VAu2Cu (Fmmm)

The starting structure is that of Au3Zn (Cmce), with Zn replaced by V, and the Au on one of its sites replaced by Cu.

VASP relaxed the atoms and the lattice in PBE, with PBE PAW potentials (V_pv, Cu, Au), a 520 eV cutoff, Gaussian smearing of 0.1 eV and 5×5×5 k-points along the computed cell's own vectors. The spins are collinear and spin–orbit coupling is left out, so no moment has an orbital part. An atom's moment is the part within a sphere round it, so the atoms' moments needn't add up to the cell's. In a test, such moments on V to Ni lay typically 0.2 to 0.4 μB from measured ordered moments. In a test, a search of spin orders like the one below ended with antiparallel spins for three in four known antiferromagnets, and with parallel ones for seven in eight ferromagnets.

Computing times, on virtual CPUs of a shared Intel Xeon server
Method | k-points | Work | Runs | Total CPU time
PBE (VASP) | 5×5×5 | 1 cell of 16 atoms, relaxed | 9 | 5.7 h
A total includes any relaxation, mostly from another method's geometry, and further runs for band edges, spin states, other properties or references, whose cells and meshes can differ.

The relaxed crystal lies within 0.1 Å of the higher symmetry I4/mmm. In a test of crystals so near a higher symmetry, about one in twenty had stopped over 1 meV per atom short of its minimum. The PBE formation energy is against the pure elements, each relaxed by the same method, and has no fitted corrections. In a test on known compounds, such values lay typically 0.05 eV per atom from measured enthalpies, and over 0.18 in one case of ten.

The crystal is orthorhombic (Fmmm). Its 16-atom cell in POSCAR format:
VAu2Cu
1.0
7.7724 -2.849 0
7.7724 2.849 0
0 0 5.7323
V Cu Au
4 4 8
Direct
0.38 0.38 0
0.62 0.62 0
0.88 0.88 0.5
0.12 0.12 0.5
0.25 0.75 0.25
0.75 0.25 0.25
0.25 0.75 0.75
0.75 0.25 0.75
0.6124 0.6124 0.5
0 0.5 0.75
0.1124 0.1124 0
0 0.5 0.25
0.3876 0.3876 0.5
0.8876 0.8876 0
0.5 0 0.25
0.5 0 0.75

Spin moments in μB, in the same order of atoms:
PBE: 2.36 −2.36 −2.36 2.36 0.00 0.00 0.00 0.00 −0.01 0.00 0.01 0.00 0.01 −0.01 0.00 0.00

Property | Method and value
Net spin moment of the 16-atom cell | PBE gives 0.00 μB
Formation energy | PBE gives 0.056 eV/atom
Volume | PBE gives 15.87 Å³ per atom

In PBE the state given has antiparallel spins that cancel, and no gap or one of under 0.1 eV. Its spins started with sizes of 2.5 μB on V. The crystal was first relaxed from a start with parallel spins, and two other patterns of signs were then tried at that geometry. The lower lay 142 meV per atom of V below the first state, so it was relaxed in its turn and is the one given. The first had parallel spins, with a net moment of 11.34 μB for this cell. An order that wasn't tried may lie lower. The relaxation kept the symmetry of the atoms and their starting spins. Any distortions of under 0.02 Å were then averaged out. The crystal started in the space group Cmce and ended in Fmmm. That change may belong to this one state at 0 K, and need not be seen in a sample.

As the formation energy is positive, the crystal is unstable against its elements in this method.